Relaxed structures: TiSi2

In TiSi2, one Si atom in 20 (12-fold site) was replaced by Ag, Cd or Pt. All runs used one cell of 30 atoms, in which the atoms and the lattice relaxed.

Ag substituting for Si (12-fold site) in TiSi2 (Cmcm), 1 in 20, relaxed in r2SCAN (VASP):
30
Lattice="1.7752 -6.7787 3.5962 -1.7752 -6.7787 -3.5962 7.0955 0 -3.5936" pbc="T T T"
Si 5.334 -10.112 -4.497
Si 3.618 -7.554 -4.517
Ti 5.293 -5.365 -4.494
Ti 1.859 -8.179 -2.797
Ti 7.026 -1.406 -2.799
Si 5.324 -12.761 -2.704
Si 3.547 -10.181 -2.696
Si 7.093 -10.146 -2.698
Si -0.003 -6.027 -2.692
Si 3.547 -6.003 -2.696
Si 7.098 -6.027 -2.699
Si 1.776 -3.398 -2.685
Si 5.319 -3.398 -2.707
Ti 3.547 -1.389 -2.696
Ti 5.236 -8.179 -2.594
Ti 3.556 -12.167 -0.899
Ti 0 -12.146 -0.899
Si 5.306 -10.16 -0.886
Si 1.761 -10.112 -0.895
Ag 0 -7.698 -0.899
Si 3.477 -7.554 -0.874
Si 7.069 -7.552 -0.913
Ti 1.801 -5.365 -0.897
Ti 5.315 -5.388 -0.896
Si 0 -3.406 -0.899
Si 3.564 -3.381 -0.909
Si 1.801 -0.773 -0.883
Si 3.546 -5.983 0.909
Si 1.777 -3.367 0.903
Ti 1.844 -8.185 1.003

Ag substituting for Si (12-fold site) in TiSi2 (Cmcm), 1 in 20, relaxed in PBEsol (VASP):
30
Lattice="1.7687 -6.688 3.5853 -1.7687 -6.688 -3.5853 7.0711 0 -3.5836" pbc="T T T"
Si 5.315 -9.975 -4.484
Si 3.602 -7.481 -4.506
Ti 5.274 -5.304 -4.482
Ti 1.853 -8.06 -2.784
Ti 7.005 -1.377 -2.788
Si 5.305 -12.568 -2.698
Si 3.535 -10.049 -2.688
Si 7.067 -10.011 -2.691
Si -0.002 -5.92 -2.685
Si 3.535 -5.901 -2.688
Si 7.073 -5.92 -2.691
Si 1.769 -3.355 -2.677
Si 5.302 -3.355 -2.699
Ti 3.535 -1.359 -2.688
Ti 5.218 -8.06 -2.592
Ti 0 -11.996 -0.896
Ti 3.544 -12.014 -0.896
Si 1.756 -9.975 -0.892
Si 5.287 -10.022 -0.884
Ag 0 -7.594 -0.896
Si 3.469 -7.481 -0.87
Si 7.044 -7.48 -0.912
Ti 1.796 -5.304 -0.894
Ti 5.296 -5.326 -0.895
Si 0 -3.36 -0.896
Si 3.552 -3.334 -0.907
Si 1.796 -0.792 -0.879
Si 3.534 -5.88 0.907
Si 1.772 -3.323 0.9
Ti 1.834 -8.065 0.997

Cd substituting for Si (12-fold site) in TiSi2 (Cmcm), 1 in 20, relaxed in r2SCAN (VASP):
30
Lattice="1.7765 -6.7921 3.6031 -1.7765 -6.7921 -3.6031 7.1008 0 -3.6006" pbc="T T T"
Si 5.32 -10.152 -4.504
Si 3.612 -7.571 -4.526
Ti 5.302 -5.372 -4.503
Ti 1.862 -8.198 -2.807
Ti 7.025 -1.409 -2.807
Si 5.327 -12.792 -2.709
Si 3.55 -10.203 -2.701
Si 7.098 -10.178 -2.693
Si -0.001 -5.987 -2.719
Si 3.55 -6.017 -2.701
Si 7.101 -5.987 -2.683
Si 1.781 -3.405 -2.69
Si 5.32 -3.405 -2.712
Ti 3.55 -1.392 -2.701
Ti 5.239 -8.198 -2.595
Ti 0 -12.161 -0.901
Ti 3.559 -12.186 -0.904
Si 1.78 -10.152 -0.897
Si 5.314 -10.185 -0.888
Cd 0 -7.758 -0.901
Si 3.488 -7.571 -0.876
Si 7.074 -7.562 -0.918
Ti 1.798 -5.372 -0.899
Ti 5.318 -5.394 -0.894
Si 0 -3.408 -0.901
Si 3.563 -3.393 -0.911
Si 1.803 -0.77 -0.881
Si 3.55 -6 0.91
Si 1.779 -3.386 0.894
Ti 1.851 -8.201 1.008

Cd substituting for Si (12-fold site) in TiSi2 (Cmcm), 1 in 20, relaxed in PBEsol (VASP):
30
Lattice="1.7701 -6.7035 3.5915 -1.7701 -6.7035 -3.5915 7.0748 0 -3.5887" pbc="T T T"
Si 5.3 -10.021 -4.491
Si 3.596 -7.5 -4.513
Ti 5.281 -5.31 -4.489
Ti 1.854 -8.083 -2.791
Ti 7.004 -1.382 -2.794
Si 5.307 -12.603 -2.701
Si 3.537 -10.075 -2.692
Si 7.071 -10.048 -2.684
Si 0 -5.881 -2.711
Si 3.537 -5.917 -2.692
Si 7.074 -5.881 -2.673
Si 1.774 -3.362 -2.68
Si 5.3 -3.362 -2.704
Ti 3.537 -1.363 -2.692
Ti 5.22 -8.083 -2.593
Ti 0 -12.015 -0.898
Ti 3.547 -12.038 -0.901
Si 1.774 -10.021 -0.893
Si 5.294 -10.05 -0.885
Cd 0 -7.649 -0.898
Si 3.478 -7.5 -0.871
Si 7.047 -7.493 -0.917
Ti 1.794 -5.31 -0.895
Ti 5.297 -5.335 -0.892
Si 0 -3.363 -0.898
Si 3.55 -3.346 -0.907
Si 1.797 -0.789 -0.876
Si 3.537 -5.899 0.909
Si 1.773 -3.344 0.892
Ti 1.841 -8.086 1.001

Pt substituting for Si (12-fold site) in TiSi2 (Cmcm), 1 in 20, relaxed in r2SCAN (VASP):
30
Lattice="1.7798 -6.7518 3.5921 -1.7798 -6.7518 -3.5921 7.1161 0 -3.5907" pbc="T T T"
Si 5.363 -10.059 -4.492
Si 3.608 -7.535 -4.512
Ti 5.292 -5.355 -4.488
Ti 1.857 -8.143 -2.771
Ti 7.057 -1.402 -2.777
Si 5.338 -12.711 -2.702
Si 3.558 -10.139 -2.693
Si 7.106 -10.101 -2.703
Si -0.004 -6.02 -2.678
Si 3.558 -5.981 -2.693
Si 7.12 -6.02 -2.708
Si 1.782 -3.386 -2.682
Si 5.334 -3.386 -2.705
Ti 3.558 -1.383 -2.693
Ti 5.259 -8.143 -2.616
Ti 0 -12.115 -0.898
Ti 3.567 -12.129 -0.891
Si 1.753 -10.059 -0.894
Si 5.316 -10.115 -0.888
Pt 0 -7.566 -0.898
Si 3.508 -7.535 -0.874
Si 7.091 -7.533 -0.904
Ti 1.824 -5.355 -0.899
Ti 5.329 -5.377 -0.903
Si 0 -3.4 -0.898
Si 3.58 -3.364 -0.907
Si 1.805 -0.781 -0.89
Si 3.558 -5.959 0.908
Si 1.789 -3.349 0.908
Ti 1.839 -8.154 0.983

Pt substituting for Si (12-fold site) in TiSi2 (Cmcm), 1 in 20, relaxed in PBEsol (VASP):
30
Lattice="1.7742 -6.6522 3.5819 -1.7742 -6.6522 -3.5819 7.0956 0 -3.5812" pbc="T T T"
Si 5.347 -9.905 -4.481
Si 3.596 -7.451 -4.503
Ti 1.782 -5.309 -4.472
Ti 5.279 -5.29 -4.478
Ti 1.853 -8.01 -2.762
Ti 7.036 -1.368 -2.77
Si 5.322 -12.497 -2.697
Si 3.548 -9.993 -2.686
Si 7.084 -9.949 -2.697
Si -0.003 -5.905 -2.669
Si 3.548 -5.868 -2.686
Si 7.098 -5.905 -2.703
Si 1.777 -3.34 -2.674
Si 5.318 -3.34 -2.698
Ti 3.548 -1.352 -2.686
Ti 5.242 -8.01 -2.61
Ti 0 -11.949 -0.895
Si 5.3 -9.965 -0.885
Si 1.749 -9.905 -0.891
Pt 0 -7.479 -0.895
Si 3.499 -7.451 -0.869
Si 7.067 -7.452 -0.905
Ti 1.817 -5.29 -0.894
Ti 5.313 -5.309 -0.9
Si 0 -3.347 -0.895
Si 3.57 -3.313 -0.905
Si 1.802 -0.8 -0.885
Si 3.548 -5.845 0.907
Si 1.786 -3.297 0.907
Ti 1.834 -8.02 0.98
